Tetragonal CaAlSi from first principles

The starting structure is a calculated one from the Alexandria database (agm002250506).

r2SCAN: meta-GGA DFT (our DFT code), gave the structure
PBEsol: plane-wave DFT (our DFT code), relaxed for itself

Computing times, on virtual CPUs of a shared AMD EPYC server
Method | k-points | One run
r2SCAN (our DFT code) | 10×10×6 | 26 s on 1 CPU
PBEsol (our DFT code) | 10×10×6 | 32 s on 1 CPU
rSCAN (GPAW) | 10×10×6 | not given
HSE06 (our DFT code) | 8×8×5 | 90 s on 4 CPUs
One run is the wall time to compute the 6-atom cell from scratch, at fixed geometry with those k-points, plus any analysis of its bands, orbitals and charges, which differs between methods.

The plasma energy is the unscreened one, from the bands' slopes on the Fermi surface, which was sampled on a fine grid of its own, and not on the k-mesh. It is not the plasmon's energy, which is shifted by transitions between bands. Among metals that have been measured, Drude fits to optical data mostly come within 10% of such values for simple and noble metals. They are up to about 40% lower for transition metals and their compounds, and lower still for strongly correlated ones. The mean over directions is a root mean square, and can be far from the value in any one direction: here the values in the basal plane and along c differ by a factor of up to 1.5. The resistivity is only the part that phonons cause in a perfect, ordered crystal, by the Boltzmann equation with harmonic phonons and no thermal expansion. In tests, half of 74 compounds measured 1.1 to 2 times r2SCAN's value, or 1.2 to 2.1 times PBEsol's, in part from their defects. A quarter measured more, carbides often several times as much, and a few about a third less than was computed. The mean over directions is the inverse of the mean conductivity, and is near a polycrystal's value.

{"space_group": "P4/nmm (No. 129, origin choice 1)", "abc_angstrom": [4.152, 4.152, 7.294], "angles": [90, 90, 90], "sites": [["Al", "2a", 0, 0, 0], ["Si", "2c", 0, 0.5, 0.2132], ["Ca", "2c", 0.5, 0, 0.3425]]}

Property | r2SCAN | PBEsol
Formation energy (eV/atom) | −0.350 | −0.364
Volume per atom (Å³) | 20.96 | 20.50
Resistivity from phonons at 300 K (mean over directions), in μΩ cm | 26.6 | 23.2
Drude plasma energy (mean over directions), in eV | 4.47 | 4.42

It has no band gap in r2SCAN. It has none in HSE06 either.

A sample of this composition has been made, with a cell that fits P6/mmm (Lorenz et al., 2003).

At 0 K, r2SCAN finds no imaginary vibration in a supercell of 108 atoms.